Orthorhombic YCrFeCoC from first principles

This crystal was derived from ScFe2CoC (P4/mmm) by replacing Sc by Y, then replacing 50% of the Fe by Cr in an ordered pattern.

Method
We optimised the atoms and lattice with plane-wave PBEsol in Quantum ESPRESSO, keeping the symmetry. We then ran the hybrid HISS (our DFT code) and r2SCAN (VASP) on the result. For comparison we relaxed it with the machine-learned potential PET-OMat-S.

Computing times, on virtual CPUs of a shared AMD EPYC server
Method | k-points | One run
PBEsol (Quantum ESPRESSO) | 10×10×10 | 3.2 min on 8 CPUs
r2SCAN (VASP) | 10×10×10 | not given
HISS (our DFT code) | 8×8×8 | not given
PET-OMat-S | n/a | under 1 s on 1 CPU
PBEsol+DMFT (w2dynamics) | 12×12×12 | not given
One run is the wall time to compute the 5-atom cell from scratch, at fixed geometry with those k-points, plus any analysis of its bands, orbitals and charges, which differs between methods. DMFT's k-points and times are for primitive cells, which can have fewer atoms, and one run covers its bands and all the iterations of its loop.

The formation energy's elemental references include diamond-cubic C. HISS tends to make a metal's bands too wide and its moments too large, so a GGA is often nearer to measurement. HISS is a doubly range-separated hybrid on PBE, with exact exchange only at middle range. The density of states is a broadened average over interpolated bands, and can be 20% or more from the value at the Fermi level itself. The spins were started parallel, and another order may lie lower.

Properties
Formation energy (eV/atom): PET-OMat-S gives 0.018
Spin moment per atom (μB): PBEsol gives 0.41, HISS gives 1.23, r2SCAN gives 0.78
Volume per atom (Å³): PBEsol gives 12.01, PET-OMat-S gives 12.61
Bulk modulus (GPa): PET-OMat-S gives 140
Density of states at E_F (states/eV per atom): PBEsol gives 0.96, HISS gives 0.27, r2SCAN gives 0.58

It has no band gap in PBEsol, and the states at the Fermi level are mainly Fe d, Cr d and Co d. It has none in HISS either. The hybrid HSE06 in our DFT code has no result, as its electronic state failed the program's own checks. Dynamical mean-field theory (PBEsol+DMFT in w2dynamics; U = 7.3 eV and J = 0.88 eV on Co d; U = 4.5 eV and J = 0.7 eV on Cr d; U = 6.6 eV and J = 0.82 eV on Fe d) describes the paramagnet at 600 K. Such results depend on U and J. The paramagnet is a bad metal, in which d electrons of Cr scatter too strongly to form quasiparticles, so it has no mass enhancement. It has unscreened d moments of up to 1.6 μB.

Stability
At 0 K, PET-OMat-S finds no imaginary vibration in a supercell of 40 atoms.

Structure
The crystal is orthorhombic (Pmmm). Its primitive cell in extended XYZ format, in Å:
5
Lattice="-3.8875 0 0 0 -3.892 0 0 0 3.9691" pbc="T T T"
C -1.944 -1.946 1.985
Y 0 0 0
Cr -1.944 -1.946 0
Fe -1.944 0 1.985
Co 0 -1.946 1.985